Relaxed structures: Ga2Al3N5

Shear strain was applied to Ga2Al3N5 between [110] and [001]. The strain is the decrease of the right angle between them, in hundredths of a radian. Indices refer to the conventional cell of the ordered crystal (I4/mmm). On the cubic axes of the simpler crystal in which Al and Ga aren't told apart, [001] is of the type <100> and [110] is of the type <100>. Only the atoms relaxed in the strained cells.

Ga2Al3N5 (I4/mmm), +1.2% shear strain between [110] and [001], relaxed in r2SCAN (VASP):
{"group": "C2/m", "cell": {"a": 4.116, "b": 4.116, "c": 10.478, "beta": 100.64}, "sites": [["Al", "2b", 0, 0.5, 0], ["Al", "4i", 0.201, 0.5, 0.4017], ["Ga", "4i", 0.1009, 0, 0.2018], ["N", "2a", 0, 0, 0], ["N", "4i", 0.1008, 0.5, 0.2014], ["N", "4i", 0.2025, 0, 0.4039]]}

Ga2Al3N5 (I4/mmm), +1.2% shear strain between [110] and [001], relaxed in PBEsol (VASP):
{"group": "C2/m", "cell": {"a": 4.121, "b": 4.121, "c": 10.493, "beta": 100.64}, "sites": [["Al", "2b", 0, 0.5, 0], ["Al", "4i", 0.201, 0.5, 0.4014], ["Ga", "4i", 0.1012, 0, 0.2019], ["N", "2a", 0, 0, 0], ["N", "4i", 0.1009, 0.5, 0.2014], ["N", "4i", 0.2024, 0, 0.4038]]}

Ga2Al3N5 (I4/mmm), +2.4% shear strain between [110] and [001], relaxed in r2SCAN (VASP):
{"group": "C2/m", "cell": {"a": 4.116, "b": 4.116, "c": 10.454, "beta": 99.98}, "sites": [["Al", "2b", 0, 0.5, 0], ["Al", "4i", 0.2013, 0.5, 0.4017], ["Ga", "4i", 0.1011, 0, 0.2018], ["N", "2a", 0, 0, 0], ["N", "4i", 0.101, 0.5, 0.2014], ["N", "4i", 0.203, 0, 0.4039]]}

Ga2Al3N5 (I4/mmm), +2.4% shear strain between [110] and [001], relaxed in PBEsol (VASP):
{"group": "C2/m", "cell": {"a": 4.121, "b": 4.121, "c": 10.469, "beta": 99.97}, "sites": [["Al", "2b", 0, 0.5, 0], ["Al", "4i", 0.2012, 0.5, 0.4014], ["Ga", "4i", 0.1014, 0, 0.2019], ["N", "2a", 0, 0, 0], ["N", "4i", 0.1011, 0.5, 0.2014], ["N", "4i", 0.2029, 0, 0.4038]]}

Ga2Al3N5 (I4/mmm), +3.6% shear strain between [110] and [001], relaxed in r2SCAN (VASP):
{"group": "C2/m", "cell": {"a": 4.116, "b": 4.116, "c": 10.431, "beta": 99.31}, "sites": [["Al", "2b", 0, 0.5, 0], ["Al", "4i", 0.2016, 0.5, 0.4017], ["Ga", "4i", 0.1016, 0, 0.2019], ["N", "2a", 0, 0, 0], ["N", "4i", 0.1014, 0.5, 0.2015], ["N", "4i", 0.2035, 0, 0.404]]}

Ga2Al3N5 (I4/mmm), +3.6% shear strain between [110] and [001], relaxed in PBEsol (VASP):
{"group": "C2/m", "cell": {"a": 4.121, "b": 4.121, "c": 10.446, "beta": 99.31}, "sites": [["Al", "2b", 0, 0.5, 0], ["Al", "4i", 0.2015, 0.5, 0.4014], ["Ga", "4i", 0.1016, 0, 0.2019], ["N", "2a", 0, 0, 0], ["N", "4i", 0.1013, 0.5, 0.2014], ["N", "4i", 0.2034, 0, 0.4038]]}
